Trigonal Co7Pd4Ni3 from first principles

The starting structure is that of Co (P-3m1), with 3/14 of the Co replaced by Ni and 2/7 of the Co replaced by Pd in one ordered arrangement.

We optimised the atoms and lattice with plane-wave PBEsol in our DFT code, keeping the symmetry. For comparison we relaxed it with the machine-learned potential PET-OMat-S, r2SCAN (our DFT code) and the hybrid HSE06 (our DFT code).

Computing times, on virtual CPUs of a shared AMD EPYC server
Method | k-points | One run
PBEsol (our DFT code) | 14×14×1 | 98 s on 2 CPUs
r2SCAN (our DFT code) | 14×14×1 | 58 s on 4 CPUs
HSE06 (our DFT code) | 13×13×1 | 1.8 min on 16 CPUs
HISS (our DFT code) | 13×13×1 | 1.9 min on 16 CPUs
PET-OMat-S | n/a | under 1 s on 1 CPU
One run is the wall time to compute the 14-atom cell from scratch, at fixed geometry with those k-points, plus any analysis of its bands, orbitals and charges, which differs between methods.

HSE06 tends to make a metal's bands too wide and its moments too large, so a GGA is often nearer to measurement. The density of states is a broadened average over interpolated bands, and can be 20% or more from the value at the Fermi level itself. Bulk Co7Pd4Ni3 was computed with parallel spins. At its relaxed geometry under PBEsol, one antiparallel start ends within 15 meV per magnetic atom, so the true order is left open.

Method | Formation energy (eV/atom) | Bulk modulus (GPa) | Density of states within 0.4 eV of E_F (states/eV per atom) | Shear modulus (GPa)
PBEsol | 0.084 | 222 | 1.15 | 85
PET-OMat-S | 0.067 | 185 | n/a | 69
r2SCAN | 0.062 | 202 | 0.90 | 71
HSE06 | −0.133 | n/a | 0.33 | n/a

MS-B86bl in the program VASP has no result, as it failed a test of convergence.

At 0 K, PBEsol finds no imaginary vibration at the zone centre. In PBEsol it is unstable against its elements.

The crystal is trigonal (P3m1). Its primitive cell in extended XYZ format, in Å:
14
Lattice="2.5733 0 0 -1.2867 2.2286 0 0 0 28.7861" pbc="T T T"
Co 0 0 0.723
Co 1.287 0.743 2.631
Co 0 0 17.931
Co 1.287 0.743 19.828
Co 0 0 21.791
Co 1.287 0.743 23.695
Co 1.287 0.743 27.58
Ni 0 0 9.327
Ni 1.287 0.743 11.234
Ni 0 0 25.64
Pd 0 0 4.761
Pd 1.287 0.743 7.169
Pd 0 0 13.392
Pd 1.287 0.743 15.801